Relaxed structures: Hg2Zn3S2Te3

Biaxial strain was applied to Hg2Zn3S2Te3 in the (10-10) plane. Positive strain is tensile. Indices refer to the conventional cell of the ordered crystal (R3m). The atoms and the rest of the lattice relaxed, so that the only stress is the imposed one.

Hg2Zn3S2Te3 (R3m), relaxed in r2SCAN (our DFT code):
{"group": "R3m", "cell": {"a": 4.259, "c": 52.349}, "sites": [["Hg", "3a", 0, 0, 0.6991], ["Hg", "3a", 0, 0, 0.9013], ["S", "3a", 0, 0, 0.1482], ["S", "3a", 0, 0, 0.3492], ["Te", "3a", 0, 0, 0.5433], ["Te", "3a", 0, 0, 0.7527], ["Te", "3a", 0, 0, 0.9541], ["Zn", "3a", 0, 0, 0.1038], ["Zn", "3a", 0, 0, 0.3051], ["Zn", "3a", 0, 0, 0.4931]]}

Hg2Zn3S2Te3 (R3m), relaxed in PBEsol (our DFT code):
{"group": "R3m", "cell": {"a": 4.225, "c": 51.924}, "sites": [["Hg", "3a", 0, 0, 0.6989], ["Hg", "3a", 0, 0, 0.9013], ["S", "3a", 0, 0, 0.1484], ["S", "3a", 0, 0, 0.3494], ["Te", "3a", 0, 0, 0.5433], ["Te", "3a", 0, 0, 0.7526], ["Te", "3a", 0, 0, 0.9541], ["Zn", "3a", 0, 0, 0.1038], ["Zn", "3a", 0, 0, 0.3052], ["Zn", "3a", 0, 0, 0.4929]]}

Hg2Zn3S2Te3 (R3m), relaxed in SG4 (VASP):
{"group": "R3m", "cell": {"a": 4.224, "c": 51.941}, "sites": [["Hg", "3a", 0, 0, 0.6989], ["Hg", "3a", 0, 0, 0.9013], ["S", "3a", 0, 0, 0.1485], ["S", "3a", 0, 0, 0.3494], ["Te", "3a", 0, 0, 0.5432], ["Te", "3a", 0, 0, 0.7527], ["Te", "3a", 0, 0, 0.9541], ["Zn", "3a", 0, 0, 0.104], ["Zn", "3a", 0, 0, 0.3052], ["Zn", "3a", 0, 0, 0.4927]]}

Hg2Zn3S2Te3 (R3m), relaxed in r2SCAN+rVV10 (our DFT code):
{"group": "R3m", "cell": {"a": 4.232, "c": 52.112}, "sites": [["Hg", "3a", 0, 0, 0.6991], ["Hg", "3a", 0, 0, 0.9014], ["S", "3a", 0, 0, 0.1483], ["S", "3a", 0, 0, 0.3493], ["Te", "3a", 0, 0, 0.5432], ["Te", "3a", 0, 0, 0.7526], ["Te", "3a", 0, 0, 0.9542], ["Zn", "3a", 0, 0, 0.1038], ["Zn", "3a", 0, 0, 0.3051], ["Zn", "3a", 0, 0, 0.493]]}

Hg2Zn3S2Te3 (R3m), -1% biaxial strain in the (10-10) plane, relaxed in r2SCAN (our DFT code):
{"group": "Cm", "cell": {"a": 7.453, "b": 4.217, "c": 17.476, "beta": 98.67}, "sites": [["Hg", "2a", 0.1042, 0, 0.2964], ["Hg", "2a", 0.3025, 0, 0.9034], ["S", "2a", 0.1496, 0.5, 0.9518], ["S", "2a", 0.35, 0.5, 0.5547], ["Te", "2a", 0.0439, 0, 0.1371], ["Te", "2a", 0.2462, 0, 0.7416], ["Te", "2a", 0.4588, 0, 0.3699], ["Zn", "2a", 0.0031, 0.5, 0.5212], ["Zn", "2a", 0.1948, 0.5, 0.085], ["Zn", "2a", 0.3968, 0.5, 0.6888]]}

Hg2Zn3S2Te3 (R3m), -1% biaxial strain in the (10-10) plane, relaxed in PBEsol (our DFT code):
{"group": "Cm", "cell": {"a": 7.396, "b": 4.182, "c": 17.333, "beta": 98.68}, "sites": [["Hg", "2a", 0.1974, 0.5, 0.0962], ["Hg", "2a", 0.3963, 0.5, 0.7035], ["S", "2a", 0.1502, 0, 0.4459], ["S", "2a", 0.3507, 0, 0.0488], ["Te", "2a", 0.0417, 0.5, 0.6301], ["Te", "2a", 0.2538, 0.5, 0.2582], ["Te", "2a", 0.456, 0.5, 0.8628], ["Zn", "2a", 0.1032, 0, 0.3112], ["Zn", "2a", 0.305, 0, 0.9152], ["Zn", "2a", 0.4958, 0, 0.4781]]}

Hg2Zn3S2Te3 (R3m), -1% biaxial strain in the (10-10) plane, relaxed in r2SCAN+rVV10 (our DFT code):
{"group": "Cm", "cell": {"a": 7.41, "b": 4.19, "c": 17.394, "beta": 98.67}, "sites": [["Hg", "2a", 0.1054, 0, 0.2961], ["Hg", "2a", 0.3026, 0, 0.9034], ["S", "2a", 0.1494, 0.5, 0.9516], ["S", "2a", 0.3495, 0.5, 0.5545], ["Te", "2a", 0.0434, 0, 0.137], ["Te", "2a", 0.2457, 0, 0.7418], ["Te", "2a", 0.4598, 0, 0.3702], ["Zn", "2a", 0.0035, 0.5, 0.5217], ["Zn", "2a", 0.1944, 0.5, 0.0849], ["Zn", "2a", 0.3963, 0.5, 0.6888]]}

Hg2Zn3S2Te3 (R3m), -1% biaxial strain in the (10-10) plane, relaxed in HSE06 (our DFT code):
{"group": "Cm", "cell": {"a": 7.475, "b": 4.234, "c": 17.482, "beta": 98.67}, "sites": [["Hg", "2a", 0.1028, 0, 0.2975], ["Hg", "2a", 0.302, 0, 0.9037], ["S", "2a", 0.1494, 0.5, 0.9513], ["S", "2a", 0.3504, 0.5, 0.5543], ["Te", "2a", 0.0449, 0, 0.1381], ["Te", "2a", 0.247, 0, 0.7425], ["Te", "2a", 0.4574, 0, 0.3683], ["Zn", "2a", 0.0033, 0.5, 0.5198], ["Zn", "2a", 0.1955, 0.5, 0.0857], ["Zn", "2a", 0.3973, 0.5, 0.6889]]}

Hg2Zn3S2Te3 (R3m), -0.5% biaxial strain in the (10-10) plane, relaxed in r2SCAN (our DFT code):
{"group": "Cm", "cell": {"a": 7.416, "b": 4.238, "c": 17.55, "beta": 98.34}, "sites": [["Hg", "2a", 0.1013, 0, 0.2962], ["Hg", "2a", 0.3017, 0, 0.9031], ["S", "2a", 0.1502, 0.5, 0.9521], ["S", "2a", 0.351, 0.5, 0.555], ["Te", "2a", 0.0449, 0, 0.1373], ["Te", "2a", 0.2468, 0, 0.7418], ["Te", "2a", 0.4575, 0, 0.3699], ["Zn", "2a", 0.0051, 0.5, 0.5209], ["Zn", "2a", 0.1949, 0.5, 0.0849], ["Zn", "2a", 0.3966, 0.5, 0.6887]]}

Hg2Zn3S2Te3 (R3m), -0.5% biaxial strain in the (10-10) plane, relaxed in PBEsol (our DFT code):
{"group": "Cm", "cell": {"a": 7.358, "b": 4.203, "c": 17.405, "beta": 98.34}, "sites": [["Hg", "2a", 0.1008, 0, 0.2963], ["Hg", "2a", 0.302, 0, 0.9035], ["S", "2a", 0.15, 0.5, 0.9515], ["S", "2a", 0.3509, 0.5, 0.5544], ["Te", "2a", 0.0449, 0, 0.1374], ["Te", "2a", 0.2469, 0, 0.742], ["Te", "2a", 0.4569, 0, 0.3699], ["Zn", "2a", 0.0059, 0.5, 0.5216], ["Zn", "2a", 0.195, 0.5, 0.0847], ["Zn", "2a", 0.3967, 0.5, 0.6886]]}

Hg2Zn3S2Te3 (R3m), -0.5% biaxial strain in the (10-10) plane, relaxed in r2SCAN+rVV10 (our DFT code):
{"group": "Cm", "cell": {"a": 7.371, "b": 4.211, "c": 17.467, "beta": 98.34}, "sites": [["Hg", "2a", 0.1017, 0, 0.2959], ["Hg", "2a", 0.3018, 0, 0.9031], ["S", "2a", 0.1501, 0.5, 0.9519], ["S", "2a", 0.3507, 0.5, 0.5548], ["Te", "2a", 0.0447, 0, 0.1373], ["Te", "2a", 0.2467, 0, 0.742], ["Te", "2a", 0.458, 0, 0.3702], ["Zn", "2a", 0.0054, 0.5, 0.5214], ["Zn", "2a", 0.1947, 0.5, 0.0848], ["Zn", "2a", 0.3964, 0.5, 0.6887]]}

Hg2Zn3S2Te3 (R3m), -0.5% biaxial strain in the (10-10) plane, relaxed in HSE06 (our DFT code):
{"group": "Cm", "cell": {"a": 7.438, "b": 4.255, "c": 17.556, "beta": 98.35}, "sites": [["Hg", "2a", 0.1008, 0, 0.2973], ["Hg", "2a", 0.3014, 0, 0.9035], ["S", "2a", 0.1499, 0.5, 0.9515], ["S", "2a", 0.351, 0.5, 0.5546], ["Te", "2a", 0.0458, 0, 0.1383], ["Te", "2a", 0.2472, 0, 0.7427], ["Te", "2a", 0.4568, 0, 0.3684], ["Zn", "2a", 0.005, 0.5, 0.5195], ["Zn", "2a", 0.1955, 0.5, 0.0855], ["Zn", "2a", 0.3966, 0.5, 0.6888]]}

Hg2Zn3S2Te3 (R3m), +0.5% biaxial strain in the (10-10) plane, relaxed in r2SCAN (our DFT code):
{"group": "Cm", "cell": {"a": 7.34, "b": 4.28, "c": 17.698, "beta": 97.7}, "sites": [["Hg", "2a", 0.1997, 0.5, 0.0974], ["Hg", "2a", 0.4039, 0.5, 0.7042], ["S", "2a", 0.1475, 0, 0.4444], ["S", "2a", 0.3486, 0, 0.0473], ["Te", "2a", 0.044, 0.5, 0.6299], ["Te", "2a", 0.2522, 0.5, 0.2578], ["Te", "2a", 0.4533, 0.5, 0.8622], ["Zn", "2a", 0.1042, 0, 0.3116], ["Zn", "2a", 0.3052, 0, 0.9154], ["Zn", "2a", 0.4914, 0, 0.4796]]}

Hg2Zn3S2Te3 (R3m), +0.5% biaxial strain in the (10-10) plane, relaxed in PBEsol (our DFT code):
{"group": "Cm", "cell": {"a": 7.277, "b": 4.246, "c": 17.552, "beta": 97.68}, "sites": [["Hg", "2a", 0.1996, 0.5, 0.097], ["Hg", "2a", 0.4037, 0.5, 0.7041], ["S", "2a", 0.1476, 0, 0.445], ["S", "2a", 0.3488, 0, 0.048], ["Te", "2a", 0.0438, 0.5, 0.63], ["Te", "2a", 0.2521, 0.5, 0.2576], ["Te", "2a", 0.4532, 0.5, 0.8621], ["Zn", "2a", 0.1043, 0, 0.3116], ["Zn", "2a", 0.3053, 0, 0.9157], ["Zn", "2a", 0.4916, 0, 0.479]]}

Hg2Zn3S2Te3 (R3m), +0.5% biaxial strain in the (10-10) plane, relaxed in r2SCAN+rVV10 (our DFT code):
{"group": "Cm", "cell": {"a": 7.291, "b": 4.254, "c": 17.613, "beta": 97.67}, "sites": [["Hg", "2a", 0.1998, 0.5, 0.0974], ["Hg", "2a", 0.4044, 0.5, 0.7045], ["S", "2a", 0.1473, 0, 0.4447], ["S", "2a", 0.3486, 0, 0.0475], ["Te", "2a", 0.0442, 0.5, 0.6296], ["Te", "2a", 0.252, 0.5, 0.2577], ["Te", "2a", 0.4531, 0.5, 0.8622], ["Zn", "2a", 0.1041, 0, 0.3116], ["Zn", "2a", 0.3051, 0, 0.9155], ["Zn", "2a", 0.4914, 0, 0.4791]]}

Hg2Zn3S2Te3 (R3m), +0.5% biaxial strain in the (10-10) plane, relaxed in HSE06 (our DFT code):
{"group": "Cm", "cell": {"a": 7.377, "b": 4.298, "c": 17.707, "beta": 97.78}, "sites": [["Hg", "2a", 0.1994, 0.5, 0.097], ["Hg", "2a", 0.4029, 0.5, 0.703], ["S", "2a", 0.1478, 0, 0.4449], ["S", "2a", 0.349, 0, 0.048], ["Te", "2a", 0.0446, 0.5, 0.6315], ["Te", "2a", 0.2519, 0.5, 0.257], ["Te", "2a", 0.4532, 0.5, 0.8613], ["Zn", "2a", 0.104, 0, 0.3115], ["Zn", "2a", 0.305, 0, 0.9148], ["Zn", "2a", 0.4923, 0, 0.481]]}

Hg2Zn3S2Te3 (R3m), +1% biaxial strain in the (10-10) plane, relaxed in r2SCAN (our DFT code):
{"group": "Cm", "cell": {"a": 7.305, "b": 4.302, "c": 17.773, "beta": 97.38}, "sites": [["Hg", "2a", 0.2004, 0.5, 0.0976], ["Hg", "2a", 0.4058, 0.5, 0.7044], ["S", "2a", 0.1468, 0, 0.4442], ["S", "2a", 0.3481, 0, 0.0471], ["Te", "2a", 0.0444, 0.5, 0.6298], ["Te", "2a", 0.2519, 0.5, 0.2577], ["Te", "2a", 0.4526, 0.5, 0.862], ["Zn", "2a", 0.1047, 0, 0.3117], ["Zn", "2a", 0.3053, 0, 0.9156], ["Zn", "2a", 0.4901, 0, 0.4798]]}

Hg2Zn3S2Te3 (R3m), +1% biaxial strain in the (10-10) plane, relaxed in PBEsol (our DFT code):
{"group": "Cm", "cell": {"a": 7.242, "b": 4.267, "c": 17.626, "beta": 97.37}, "sites": [["Hg", "2a", 0.0951, 0, 0.2956], ["Hg", "2a", 0.2996, 0, 0.9028], ["S", "2a", 0.1517, 0.5, 0.9523], ["S", "2a", 0.3529, 0.5, 0.5553], ["Te", "2a", 0.0475, 0, 0.1381], ["Te", "2a", 0.2481, 0, 0.7426], ["Te", "2a", 0.4563, 0, 0.3701], ["Zn", "2a", 0.0092, 0.5, 0.5209], ["Zn", "2a", 0.1945, 0.5, 0.0841], ["Zn", "2a", 0.3951, 0.5, 0.6883]]}

Hg2Zn3S2Te3 (R3m), +1% biaxial strain in the (10-10) plane, relaxed in SG4 (VASP):
{"group": "Cm", "cell": {"a": 7.238, "b": 4.266, "c": 17.629, "beta": 97.34}, "sites": [["Hg", "2a", 0.2001, 0.5, 0.0973], ["Hg", "2a", 0.4058, 0.5, 0.7043], ["S", "2a", 0.1466, 0, 0.445], ["S", "2a", 0.3481, 0, 0.0478], ["Te", "2a", 0.0443, 0.5, 0.6295], ["Te", "2a", 0.2515, 0.5, 0.2576], ["Te", "2a", 0.4528, 0.5, 0.8618], ["Zn", "2a", 0.1047, 0, 0.3121], ["Zn", "2a", 0.3059, 0, 0.9159], ["Zn", "2a", 0.4902, 0, 0.4787]]}

Hg2Zn3S2Te3 (R3m), +1% biaxial strain in the (10-10) plane, relaxed in r2SCAN+rVV10 (our DFT code):
{"group": "Cm", "cell": {"a": 7.255, "b": 4.275, "c": 17.687, "beta": 97.33}, "sites": [["Hg", "2a", 0.2006, 0.5, 0.0977], ["Hg", "2a", 0.4067, 0.5, 0.7047], ["S", "2a", 0.1464, 0, 0.4444], ["S", "2a", 0.348, 0, 0.0473], ["Te", "2a", 0.0449, 0.5, 0.6295], ["Te", "2a", 0.2514, 0.5, 0.2575], ["Te", "2a", 0.4523, 0.5, 0.862], ["Zn", "2a", 0.1044, 0, 0.3118], ["Zn", "2a", 0.3052, 0, 0.9157], ["Zn", "2a", 0.4901, 0, 0.4794]]}

Hg2Zn3S2Te3 (R3m), +1% biaxial strain in the (10-10) plane, relaxed in HSE06 (our DFT code):
{"group": "Cm", "cell": {"a": 7.344, "b": 4.319, "c": 17.783, "beta": 97.48}, "sites": [["Hg", "2a", 0.0954, 0, 0.2968], ["Hg", "2a", 0.3003, 0, 0.9028], ["S", "2a", 0.1517, 0.5, 0.9522], ["S", "2a", 0.3527, 0.5, 0.5553], ["Te", "2a", 0.0473, 0, 0.1389], ["Te", "2a", 0.2483, 0, 0.7432], ["Te", "2a", 0.4552, 0, 0.3685], ["Zn", "2a", 0.0091, 0.5, 0.5187], ["Zn", "2a", 0.1946, 0.5, 0.0851], ["Zn", "2a", 0.3953, 0.5, 0.6884]]}

Hg2Zn3S2Te3 (R3m), +1% biaxial strain in the (10-10) plane, other dimensions held, relaxed in r2SCAN (our DFT code):
{"group": "Cm", "cell": {"a": 7.377, "b": 4.302, "c": 17.796, "beta": 97.94}, "sites": [["Hg", "2a", 0.2005, 0.5, 0.0974], ["Hg", "2a", 0.4036, 0.5, 0.7041], ["S", "2a", 0.1478, 0, 0.4442], ["S", "2a", 0.3489, 0, 0.0472], ["Te", "2a", 0.0434, 0.5, 0.6302], ["Te", "2a", 0.2518, 0.5, 0.2578], ["Te", "2a", 0.4529, 0.5, 0.8621], ["Zn", "2a", 0.1041, 0, 0.3116], ["Zn", "2a", 0.3052, 0, 0.9154], ["Zn", "2a", 0.4918, 0, 0.48]]}

Hg2Zn3S2Te3 (R3m), +1% biaxial strain in the (10-10) plane, other dimensions held, relaxed in PBEsol (our DFT code):
{"group": "Cm", "cell": {"a": 7.317, "b": 4.267, "c": 17.65, "beta": 97.94}, "sites": [["Hg", "2a", 0.2002, 0.5, 0.0969], ["Hg", "2a", 0.4031, 0.5, 0.704], ["S", "2a", 0.1481, 0, 0.4448], ["S", "2a", 0.349, 0, 0.0478], ["Te", "2a", 0.0431, 0.5, 0.6303], ["Te", "2a", 0.2519, 0.5, 0.2576], ["Te", "2a", 0.4529, 0.5, 0.8621], ["Zn", "2a", 0.1043, 0, 0.3116], ["Zn", "2a", 0.3053, 0, 0.9156], ["Zn", "2a", 0.4922, 0, 0.4794]]}

Hg2Zn3S2Te3 (R3m), +1% biaxial strain in the (10-10) plane, other dimensions held, relaxed in r2SCAN+rVV10 (our DFT code):
{"group": "Cm", "cell": {"a": 7.331, "b": 4.275, "c": 17.712, "beta": 97.93}, "sites": [["Hg", "2a", 0.2008, 0.5, 0.0974], ["Hg", "2a", 0.4039, 0.5, 0.7044], ["S", "2a", 0.1476, 0, 0.4445], ["S", "2a", 0.349, 0, 0.0474], ["Te", "2a", 0.0435, 0.5, 0.6299], ["Te", "2a", 0.2514, 0.5, 0.2576], ["Te", "2a", 0.4528, 0.5, 0.8622], ["Zn", "2a", 0.1039, 0, 0.3116], ["Zn", "2a", 0.3051, 0, 0.9155], ["Zn", "2a", 0.4919, 0, 0.4795]]}

Hg2Zn3S2Te3 (R3m), +1% biaxial strain in the (10-10) plane, other dimensions held, relaxed in HSE06 (our DFT code):
{"group": "Cm", "cell": {"a": 7.407, "b": 4.319, "c": 17.804, "beta": 97.97}, "sites": [["Hg", "2a", 0.2001, 0.5, 0.097], ["Hg", "2a", 0.4025, 0.5, 0.7029], ["S", "2a", 0.1481, 0, 0.4447], ["S", "2a", 0.3491, 0, 0.0478], ["Te", "2a", 0.0439, 0.5, 0.6318], ["Te", "2a", 0.2517, 0.5, 0.2569], ["Te", "2a", 0.4529, 0.5, 0.8612], ["Zn", "2a", 0.1042, 0, 0.3115], ["Zn", "2a", 0.3051, 0, 0.9148], ["Zn", "2a", 0.4924, 0, 0.4814]]}
